Relaxed structures: CaCdZn2S4

A uniaxial stress strained CaCdZn2S4 along [100]. Positive strain is tensile. Indices refer to the conventional cell of the ordered crystal (Amm2). On the tetragonal axes of the simpler crystal in which Ca and Cd aren't told apart, [100] is of the type <100>. The atoms and the rest of the lattice relaxed, so that the only stress is the imposed one.

CaCdZn2S4 (Amm2), -1.5% uniaxial strain along [100], relaxed in r2SCAN:
{"group": "Amm2", "cell": {"a": 3.943, "b": 7.971, "c": 11.9}, "sites": [["Ca", "2a", 0, 0, 0.2484], ["Cd", "2a", 0, 0, 0.7525], ["S", "2b", 0.5, 0, 0.1025], ["S", "2b", 0.5, 0, 0.6132], ["S", "4d", 0, 0.2443, 0.8915], ["Zn", "4e", 0.5, 0.2494, 0.0002]]}

CaCdZn2S4 (Amm2), -1.5% uniaxial strain along [100], relaxed in PBEsol:
{"group": "Amm2", "cell": {"a": 3.911, "b": 7.9, "c": 11.822}, "sites": [["Ca", "2a", 0, 0, 0.248], ["Cd", "2a", 0, 0, 0.7529], ["S", "2b", 0.5, 0, 0.1021], ["S", "2b", 0.5, 0, 0.6138], ["S", "4d", 0, 0.2445, 0.8914], ["Zn", "4e", 0.5, 0.2498, 0.5002]]}

CaCdZn2S4 (Amm2), -0.75% uniaxial strain along [100], relaxed in r2SCAN:
{"group": "Amm2", "cell": {"a": 3.973, "b": 7.973, "c": 11.845}, "sites": [["Ca", "2a", 0, 0, 0.248], ["Cd", "2a", 0, 0, 0.7523], ["S", "2b", 0.5, 0, 0.1026], ["S", "2b", 0.5, 0, 0.6135], ["S", "4d", 0, 0.2445, 0.8918], ["Zn", "4e", 0.5, 0.2495, 0]]}

CaCdZn2S4 (Amm2), -0.75% uniaxial strain along [100], relaxed in PBEsol:
{"group": "Amm2", "cell": {"a": 3.941, "b": 7.901, "c": 11.768}, "sites": [["Ca", "2a", 0, 0, 0.2475], ["Cd", "2a", 0, 0, 0.7527], ["S", "2b", 0.5, 0, 0.1022], ["S", "2b", 0.5, 0, 0.6142], ["S", "4d", 0, 0.2447, 0.8918], ["Zn", "4e", 0.5, 0.2497, 0.5]]}

CaCdZn2S4 (Amm2), +0.75% uniaxial strain along [100], relaxed in r2SCAN:
{"group": "Amm2", "cell": {"a": 4.033, "b": 7.977, "c": 11.732}, "sites": [["Ca", "2a", 0, 0, 0.2469], ["Cd", "2a", 0, 0, 0.752], ["S", "2b", 0.5, 0, 0.1027], ["S", "2b", 0.5, 0, 0.6142], ["S", "4d", 0, 0.2448, 0.8926], ["Zn", "4e", 0.5, 0.2498, 0.9995]]}

CaCdZn2S4 (Amm2), +0.75% uniaxial strain along [100], relaxed in PBEsol:
{"group": "Amm2", "cell": {"a": 4.0, "b": 7.904, "c": 11.655}, "sites": [["Ca", "2a", 0, 0, 0.2464], ["Cd", "2a", 0, 0, 0.7524], ["S", "2b", 0.5, 0, 0.1023], ["S", "2b", 0.5, 0, 0.6149], ["S", "4d", 0, 0.245, 0.8925], ["Zn", "4e", 0.5, 0.2494, 0.4994]]}

CaCdZn2S4 (Amm2), +1.5% uniaxial strain along [100], relaxed in r2SCAN:
{"group": "Amm2", "cell": {"a": 4.063, "b": 7.98, "c": 11.673}, "sites": [["Ca", "2a", 0, 0, 0.2464], ["Cd", "2a", 0, 0, 0.7519], ["S", "2b", 0.5, 0, 0.1028], ["S", "2b", 0.5, 0, 0.6146], ["S", "4d", 0, 0.245, 0.8929], ["Zn", "4e", 0.5, 0.25, 0.4993]]}

CaCdZn2S4 (Amm2), +1.5% uniaxial strain along [100], relaxed in PBEsol:
{"group": "Amm2", "cell": {"a": 4.03, "b": 7.906, "c": 11.597}, "sites": [["Ca", "2a", 0, 0, 0.2458], ["Cd", "2a", 0, 0, 0.7523], ["S", "2b", 0.5, 0, 0.1023], ["S", "2b", 0.5, 0, 0.6153], ["S", "4d", 0, 0.2453, 0.8929], ["Zn", "4e", 0.5, 0.2491, 0.4992]]}

CaCdZn2S4 (Amm2), +1.5% uniaxial strain along [100], other dimensions held, relaxed in r2SCAN:
{"group": "Amm2", "cell": {"a": 4.063, "b": 7.975, "c": 11.789}, "sites": [["Ca", "2a", 0, 0, 0.2463], ["Cd", "2a", 0, 0, 0.752], ["S", "2b", 0.5, 0, 0.1029], ["S", "2b", 0.5, 0, 0.6147], ["S", "4d", 0, 0.2452, 0.8928], ["Zn", "4e", 0.5, 0.2499, 0.9993]]}

CaCdZn2S4 (Amm2), +1.5% uniaxial strain along [100], other dimensions held, relaxed in PBEsol:
{"group": "Amm2", "cell": {"a": 4.03, "b": 7.902, "c": 11.712}, "sites": [["Ca", "2a", 0, 0, 0.2458], ["Cd", "2a", 0, 0, 0.7523], ["S", "2b", 0.5, 0, 0.1025], ["S", "2b", 0.5, 0, 0.6154], ["S", "4d", 0, 0.2454, 0.8928], ["Zn", "4e", 0.5, 0.2494, 0.4992]]}
